Relaxed structures: In2Al4NP5

One point defect at a time was put into In2Al4NP5: Al vacancy (site 3 of 4); P-on-Al antisite (site 3 of 4). The perfect cell has 24 atoms. Its lattice was held, and the atoms relaxed.

In2Al4NP5 (P1), relaxed in r2SCAN (VASP):
24
Lattice="0 7.6546 0 2.2032 3.8273 -6.285 -10.0445 -1.9137 -0.0461" pbc="T T T"
In -1.064 5.741 -6.242
In -1.064 9.568 -6.242
P -7.863 1.914 -3.98
P -7.863 5.741 -3.98
P -4.518 3.827 -3.893
P -4.518 7.655 -3.893
P -1.078 1.914 -3.766
P -1.078 5.741 -3.766
Al -5.656 1.914 -3.19
Al -2.267 3.828 -3.181
Al -5.656 5.741 -3.19
Al -2.267 7.655 -3.181
Al -8.923 0 -2.888
Al -8.923 3.827 -2.888
N -9.063 -0.001 -0.921
P -5.623 1.913 -0.893
N -9.063 3.827 -0.921
P -2.007 3.827 -0.885
P -5.623 5.741 -0.893
P -2.007 7.655 -0.885
Al -9.822 1.915 -0.251
Al -9.822 5.742 -0.251
In -6.984 0 -0.108
In -6.984 3.827 -0.108

In2Al4NP5 (P1), relaxed in PBEsol (VASP):
24
Lattice="0 7.6369 0 2.198 3.8185 -6.2741 -10.024 -1.9092 -0.0471" pbc="T T T"
In -1.053 5.728 -6.227
In -1.053 9.546 -6.227
P -7.868 1.909 -3.985
P -7.868 5.728 -3.985
P -4.521 3.818 -3.892
P -4.521 7.637 -3.892
P -1.072 1.91 -3.757
P -1.072 5.728 -3.757
Al -5.665 1.909 -3.188
Al -2.275 3.819 -3.185
Al -5.665 5.728 -3.188
Al -2.275 7.637 -3.185
Al -8.899 0 -2.873
Al -8.899 3.818 -2.873
N -9.042 0 -0.909
P -5.602 1.909 -0.886
N -9.042 3.818 -0.909
P -1.995 3.818 -0.888
P -5.602 5.727 -0.886
P -1.995 7.637 -0.888
Al -9.777 1.91 -0.259
Al -9.777 5.728 -0.259
In -6.971 0 -0.108
In -6.971 3.818 -0.108

In2Al4NP5 (P1), relaxed in LDA (SIESTA):
24
Lattice="0 7.6083 0 2.1878 3.8041 -6.2455 -9.9786 -1.9021 -0.0472" pbc="T T T"
In -1.048 5.706 -6.195
In -1.048 9.51 -6.195
P -7.83 1.902 -3.965
P -7.83 5.706 -3.965
P -4.499 3.804 -3.876
P -4.499 7.608 -3.876
P -1.066 1.902 -3.734
P -1.066 5.707 -3.734
Al -5.634 1.902 -3.178
Al -2.264 3.805 -3.173
Al -5.634 5.706 -3.178
Al -2.264 7.609 -3.173
Al -8.856 0 -2.866
Al -8.856 3.804 -2.866
N -9.007 0 -0.903
P -5.575 1.901 -0.887
N -9.007 3.804 -0.903
P -1.99 3.804 -0.885
P -5.575 5.706 -0.887
P -1.99 7.608 -0.885
Al -9.74 1.903 -0.248
Al -9.74 5.707 -0.248
In -6.936 -0.001 -0.11
In -6.936 3.804 -0.11

A neutral Al vacancy (site 3 of 4) in In2Al4NP5 (P1), 24-atom cell, spin-polarized, relaxed in r2SCAN (VASP):
23
Lattice="0 7.6546 0 2.2032 3.8273 -6.285 -10.0445 -1.9137 -0.0461" pbc="T T T"
In -1.287 5.714 -6.192
In -1.098 9.565 -6.207
P -7.677 1.917 -3.912
P -7.848 5.731 -3.921
P -4.565 3.748 -3.774
P -4.55 7.745 -3.758
P -1.033 1.941 -3.708
P -1.142 5.733 -3.677
P -5.628 1.924 -2.971
Al -2.273 3.789 -3.02
Al -5.695 5.742 -2.983
Al -2.231 7.709 -3.007
Al -8.876 -0.018 -2.815
Al -8.926 3.849 -2.817
N -9.024 -0.009 -0.882
N -9.058 3.846 -0.886
P -1.99 0.041 -0.711
P -2.043 3.765 -0.733
P -5.745 5.737 -0.677
Al -9.784 1.88 -0.207
Al -9.714 5.748 -0.247
In -6.916 0.382 -0.055
In -6.961 3.464 -0.049

A neutral Al vacancy (site 3 of 4) in In2Al4NP5 (P1), 24-atom cell, spin-polarized, relaxed in PBEsol (VASP) (doubtful):
23
Lattice="0 7.6369 0 2.198 3.8185 -6.2741 -10.024 -1.9092 -0.0471" pbc="T T T"
In -1.312 5.696 -6.163
In -1.09 9.543 -6.205
P -7.66 1.912 -3.903
P -7.844 5.716 -3.931
P -4.566 3.736 -3.781
P -4.547 7.732 -3.765
P -1.02 1.944 -3.709
P -1.148 5.726 -3.658
Al -2.284 3.777 -3.018
Al -5.688 5.73 -2.988
Al -2.235 7.707 -3.002
P -5.617 1.919 -2.942
Al -8.846 -0.014 -2.808
Al -8.901 3.834 -2.811
N -8.996 -0.002 -0.87
N -9.041 3.82 -0.876
P -1.992 0.057 -0.699
P -2.053 3.738 -0.726
P -5.728 5.718 -0.673
Al -9.752 1.882 -0.218
Al -9.675 5.738 -0.249
In -6.888 0.372 -0.065
In -6.937 3.453 -0.061

A neutral Al vacancy (site 3 of 4) in In2Al4NP5 (P1), 24-atom cell, spin-polarized, relaxed in LDA (SIESTA) (doubtful):
23
Lattice="0 7.6083 0 2.1878 3.8041 -6.2455 -9.9786 -1.9021 -0.0472" pbc="T T T"
In -1.347 5.652 -6.152
In -1.078 9.502 -6.172
P -7.634 1.908 -3.887
P -7.808 5.698 -3.907
P -4.535 3.736 -3.771
P -4.516 7.692 -3.757
P -1.014 1.939 -3.686
P -1.14 5.701 -3.649
Al -2.271 3.766 -3.001
Al -5.657 5.71 -2.976
Al -2.219 7.672 -2.994
P -5.583 1.914 -2.926
Al -8.803 -0.007 -2.798
Al -8.862 3.817 -2.805
N -8.953 0.013 -0.86
N -9.01 3.799 -0.868
P -1.983 0.053 -0.7
P -2.06 3.706 -0.718
P -5.696 5.701 -0.672
Al -9.727 1.873 -0.203
Al -9.636 5.723 -0.225
In -6.83 0.391 -0.07
In -6.897 3.439 -0.07

A neutral P-on-Al antisite (site 3 of 4) in In2Al4NP5 (P1), 24-atom cell, spin-polarized, relaxed in r2SCAN (VASP):
24
Lattice="0 7.6546 0 2.2032 3.8273 -6.285 -10.0445 -1.9137 -0.0461" pbc="T T T"
In -1.034 9.574 -6.235
P -7.779 1.906 -3.955
P -7.912 5.743 -3.99
P -4.574 3.862 -3.874
P -1.078 1.94 -3.761
P -1.096 5.728 -3.819
P -4.543 7.625 -3.849
P -5.651 1.911 -3.194
Al -2.288 3.836 -3.162
Al -5.747 5.747 -3.144
Al -2.229 7.658 -3.132
Al -8.919 0 -2.865
Al -8.926 3.826 -2.878
P -5.678 1.907 -0.981
N -9.064 0.046 -0.936
N -9.07 3.776 -0.945
P -2.001 3.833 -0.878
P -5.603 5.738 -0.856
P -1.934 7.648 -0.835
Al -9.775 1.908 -0.321
Al -9.695 5.741 -0.279
In -7.035 -0.042 -0.103
In -7.038 3.863 -0.097
In -3.27 1.906 -0.024

A neutral P-on-Al antisite (site 3 of 4) in In2Al4NP5 (P1), 24-atom cell, spin-polarized, relaxed in PBEsol (VASP):
24
Lattice="0 7.6369 0 2.198 3.8185 -6.2741 -10.024 -1.9092 -0.0471" pbc="T T T"
In -1.029 9.548 -6.217
P -7.77 1.901 -3.962
P -7.92 5.729 -4.006
P -4.584 3.844 -3.866
P -1.095 5.716 -3.817
P -4.548 7.618 -3.841
P -1.07 1.94 -3.75
P -5.65 1.908 -3.202
Al -2.296 3.829 -3.161
Al -5.764 5.736 -3.138
Al -2.232 7.644 -3.128
Al -8.892 -0.004 -2.852
Al -8.906 3.821 -2.867
P -5.656 1.902 -0.98
N -9.042 0.023 -0.921
N -9.048 3.788 -0.931
P -1.984 3.828 -0.877
P -5.588 5.722 -0.847
P -1.929 7.626 -0.83
Al -9.729 1.903 -0.32
Al -9.659 5.726 -0.296
In -7.012 -0.036 -0.104
In -7.018 3.846 -0.096
In -3.255 1.905 -0.028

A neutral P-on-Al antisite (site 3 of 4) in In2Al4NP5 (P1), 24-atom cell, spin-polarized, relaxed in LDA (SIESTA):
24
Lattice="0 7.6083 0 2.1878 3.8041 -6.2455 -9.9786 -1.9021 -0.0472" pbc="T T T"
In -1.019 9.513 -6.18
P -7.753 1.893 -3.95
P -7.885 5.708 -3.987
P -4.558 3.838 -3.857
P -1.089 5.696 -3.794
P -4.523 7.582 -3.831
P -1.067 1.933 -3.723
P -5.624 1.902 -3.195
Al -2.288 3.817 -3.148
Al -5.734 5.714 -3.133
Al -2.225 7.615 -3.114
Al -8.864 3.802 -2.86
Al -8.85 -0.001 -2.844
P -5.629 1.894 -0.97
N -9.005 0.028 -0.915
N -9.012 3.769 -0.925
P -1.978 3.814 -0.873
P -5.552 5.699 -0.854
P -1.92 7.597 -0.826
Al -9.693 1.896 -0.305
Al -9.619 5.705 -0.274
In -6.974 -0.044 -0.111
In -6.98 3.836 -0.102
In -3.239 1.897 -0.025
